Relaxed structures: WO3

Hydrostatic pressure was applied to WO3. The atoms and the lattice relaxed at each pressure.

WO3 (P6/mmm), at 5 GPa, relaxed in PBEsol (Quantum ESPRESSO):
{"group": "P6/mmm", "cell": {"a": 7.309, "c": 3.768}, "sites": [["O", "3g", 0, 0.5, 0.5], ["O", "6l", 0.2129, 0.4258, 0], ["W", "3f", 0, 0.5, 0]]}

WO3 (P6/mmm), at 10 GPa, relaxed in PBEsol (Quantum ESPRESSO):
{"group": "P6/mmm", "cell": {"a": 7.244, "c": 3.745}, "sites": [["O", "3g", 0, 0.5, 0.5], ["O", "6l", 0.2113, 0.4226, 0], ["W", "3f", 0, 0.5, 0]]}

WO3 (P6/mmm), at 15 GPa, relaxed in PBEsol (Quantum ESPRESSO):
{"group": "P6/mmm", "cell": {"a": 7.184, "c": 3.723}, "sites": [["O", "3g", 0, 0.5, 0.5], ["O", "6l", 0.2097, 0.4194, 0], ["W", "3f", 0, 0.5, 0]]}

WO3 (P6/mmm), at 20 GPa, relaxed in PBEsol (Quantum ESPRESSO):
{"group": "P6/mmm", "cell": {"a": 7.127, "c": 3.703}, "sites": [["O", "3g", 0, 0.5, 0.5], ["O", "6l", 0.2081, 0.4162, 0], ["W", "3f", 0, 0.5, 0]]}
